Relaxed structures: MgAl

Films of MgAl were cut with (10-10) or (11-20) faces. Each has the bulk's composition, and bare surfaces. Indices refer to the conventional cell of the ordered crystal (R-3m). On the cubic axes of the simpler crystal in which Al and Mg aren't told apart, (10-10) is of the type {211} and (11-20) is of the type {110}. The in-plane lattice was held at the bulk's, and all atoms relaxed.

The (10-10) surface of MgAl (R-3m), 8.8 Å film, relaxed in PBE:
20
Lattice="3.0601 0 0 0 14.4706 0 0 0 20.9501" pbc="T T F"
Mg 1.53 4.574 6.542
Al 1.53 11.673 6.934
Mg 0 9.267 7.364
Al 0 2.258 7.736
Mg 1.53 14.33 7.963
Al 1.53 7.042 8.393
Mg 0 4.747 9.185
Al 0 12.007 9.284
Al 1.53 2.431 10.14
Mg 1.53 9.591 10.163
Mg 0 0.056 10.787
Al 0 7.216 10.81
Al 1.53 12.11 11.666
Mg 1.53 4.9 11.765
Al 0 2.605 12.557
Mg 0 9.787 12.988
Al 1.53 7.389 13.214
Mg 1.53 0.38 13.586
Al 0 12.445 14.016
Mg 0 5.073 14.409

The (11-20) surface of MgAl (R-3m), 9.2 Å film, relaxed in PBE:
12
Lattice="5.1369 -0.0001 0 -1.8228 4.9769 0 0 0 20.65" pbc="T T F"
Mg -0.911 2.488 6.482
Al 2.568 0 6.845
Mg 0 0 8.009
Al 1.657 2.488 8.089
Mg -0.911 2.488 9.561
Al 2.568 0 9.654
Al 1.657 2.488 10.996
Mg 0 0 11.089
Al 2.568 0 12.561
Mg -0.911 2.488 12.641
Al 1.657 2.488 13.805
Mg 0 0 14.168
